Orthorhombic BaPr3Ni2O8 from first principles

The starting structure is Materials Project mp-1227893.

VASP relaxed the atoms and the lattice in PBE+U, with PBE PAW potentials (O, Ni_pv, Ba_sv_GW, Pr_3), a 520 eV cutoff, Gaussian smearing of 0.05 eV, U = 6.2 eV on Ni d and 4×5×5 k-points along the computed cell's own vectors. r2SCAN was run once at that geometry, with no U, from the same starting spins. The spins are collinear and spin–orbit coupling is left out, so no moment has an orbital part. An atom's moment is the part within a sphere round it, so the atoms' moments needn't add up to the cell's. In a test, such moments on V to Ni lay typically 0.2 to 0.4 μB from measured ordered moments. In a test, a search of spin orders like the one below ended with antiparallel spins for three in four known antiferromagnets, and with parallel ones for seven in eight ferromagnets.

Computing times, on virtual CPUs of a shared Intel Xeon server
Method | k-points | Work | Runs | Total CPU time
PBE+U (VASP) | 4×5×5 | 1 cell of 14 atoms, relaxed | 10 | 5.5 h
r2SCAN (VASP) | 4×5×5 | 1 cell of 14 atoms, fixed geometry | 1 | 35 min
A total includes any relaxation, mostly from another method's geometry, and further runs for band edges, spin states, other properties or references, whose cells and meshes can differ.

A machine-learned potential finds that the relaxed structure, once disturbed, distorts and gains about 9 meV per atom or more. The 4f electrons of Pr are frozen in the core, as in Pr³⁺, so no computed moment includes theirs. By Hund's rules the free ion has 3.2 μB, from spin and orbit together, and a crystal's field can lower that. The PBE+U formation energy is against the pure elements, each relaxed by the same method but with no U on Ni. It includes the fitted corrections of Wang et al. (2021) that the Materials Project uses: −0.687 eV for each O and −2.541 eV for each Ni. In a test on known compounds, such values lay typically 0.05 eV per atom from measured enthalpies, and over 0.18 in one case of ten. It doesn't show whether the crystal is stable against other compounds.

Net spin moment of the 14-atom cell, without the 4f electrons of Pr: PBE+U gives 3.00 μB, r2SCAN gives 3.00 μB
Formation energy: PBE+U gives −2.783 eV/atom
Volume: PBE+U gives 13.60 Å³ per atom

In PBE+U the state given has parallel spins, and a gap at the computed k-points. Its spins started with sizes of 3 μB on Ni. The crystal was first relaxed from a start with parallel spins, and two other patterns of signs were then tried at that geometry. The first state is the one given. The nearest other had antiparallel spins that cancel, and lay within 1 meV per atom of Ni of it, above or below. So small a difference leaves the true order open. The relaxation kept the symmetry of the atoms and their starting spins. Any distortions of under 0.02 Å were then averaged out.

The crystal is orthorhombic, Amm2 (No. 38), with a = 5.479 Å, b = 5.441 Å, c = 12.775 Å. These and the sites are of the conventional cell, and the computed one has 14 atoms.

Element | Site | Position | Spin moment in PBE+U, without the 4f electrons of Pr (μB) | Spin moment in r2SCAN, without the 4f electrons of Pr (μB)
O | 2a | 0, 0, 0.8192 | 0.04 | 0.07
O | 2b | 1/2, 0, 0.3419 | −0.02 | 0.05
O | 2b | 1/2, 0, 0.6770 | 0.01 | 0.04
O | 2a | 0, 0, 0.1756 | 0.06 | 0.10
O | 8f | 0.2376, 0.2481, 0.4932 | −0.05 | 0.01
Ni | 2b | 1/2, 0, 0.5028 | 1.65 | 1.46
Ni | 2a | 0, 0, 0.0029 | 1.43 | 1.19
Ba | 2b | 1/2, 0, 0.1454 | 0.00 | 0.00
Pr | 2a | 0, 0, 0.6365 | 0.01 | 0.00
Pr | 2a | 0, 0, 0.3612 | 0.01 | 0.01
Pr | 2b | 1/2, 0, 0.8646 | 0.00 | 0.00